Magnetic moments of Hf2CrGa3 (Pbcm)

The starting structure is that of HfGa (Pbcm), with the Hf on one of its sites replaced by Cr.

Method
VASP relaxed the atoms and the lattice in PBE, with PBE PAW potentials (Cr_pv, Ga_d, Hf_pv), a 520 eV cutoff, Gaussian smearing of 0.1 eV and 3×3×5 k-points along the computed cell's own vectors. The spins are collinear and spin–orbit coupling is left out, so no moment has an orbital part. An atom's moment is the part within a sphere round it, so the atoms' moments needn't add up to the cell's. In a test, such moments on V to Ni lay typically 0.2 to 0.4 μB from measured ordered moments. In a test, a search of spin orders like the one below ended with antiparallel spins for three in four known antiferromagnets, and with parallel ones for seven in eight ferromagnets.

Computing times, on virtual CPUs of a shared Intel Xeon server
Method | k-points | Work | Runs | Total CPU time
PBE (VASP) | 3×3×5 | 1 cell of 24 atoms, relaxed | 7 | 13 h
A total includes any relaxation, mostly from another method's geometry, and further runs for band edges, spin states, other properties or references, whose cells and meshes can differ.

The PBE formation energy is against the pure elements, each relaxed by the same method, and has no fitted corrections. In a test on known compounds, such values lay typically 0.05 eV per atom from measured enthalpies, and over 0.18 in one case of ten. It doesn't show whether the crystal is stable against other compounds.

Structure
The crystal is orthorhombic (Pbcm). Its 24-atom cell in POSCAR format:
Hf2CrGa3
1.0
8.9893 0 0
0 8.4871 0
0 0 5.3438
Cr Ga Hf
4 12 8
Direct
0.1048 0.75 0
0.8952 0.25 0.5
0.8952 0.25 0
0.1048 0.75 0.5
0.5638 0.75 0
0.4362 0.25 0.5
0.4362 0.25 0
0.5638 0.75 0.5
0.0753 0.045 0.75
0.9247 0.955 0.25
0.9247 0.545 0.75
0.0753 0.455 0.25
0.6699 0.1392 0.75
0.3301 0.8608 0.25
0.3301 0.6392 0.75
0.6699 0.3608 0.25
0.6209 0.4735 0.75
0.3791 0.5265 0.25
0.3791 0.9735 0.75
0.6209 0.0265 0.25
0.1856 0.359 0.75
0.8144 0.641 0.25
0.8144 0.859 0.75
0.1856 0.141 0.25

Spin moments in μB, in the same order of atoms:
PBE: −2.09 −2.09 2.09 2.09 −0.02 −0.02 0.02 0.02 0.00 0.00 0.00 0.00 0.00 0.00 0.00 0.00 0.00 0.00 0.00 0.00 0.00 0.00 0.00 0.00

Results
Net spin moment of the 24-atom cell: PBE gives 0.00 μB
Formation energy: PBE gives −0.329 eV/atom
Volume: PBE gives 16.99 Å³ per atom

In PBE the state given has antiparallel spins that cancel, and no gap or one of under 0.1 eV. Its spins started with sizes of 3 μB on Cr. The crystal was first relaxed from a start with parallel spins, and two other patterns of signs were then tried at that geometry. The lower lay 4 meV per atom of Cr below the first state, so it was relaxed in its turn and is the one given. The first had no atom with a moment of 0.1 μB or more, with a net moment of 0.01 μB for this cell. So small a difference leaves the true order open. The relaxation kept the symmetry of the atoms and their starting spins. Any distortions of under 0.02 Å were then averaged out.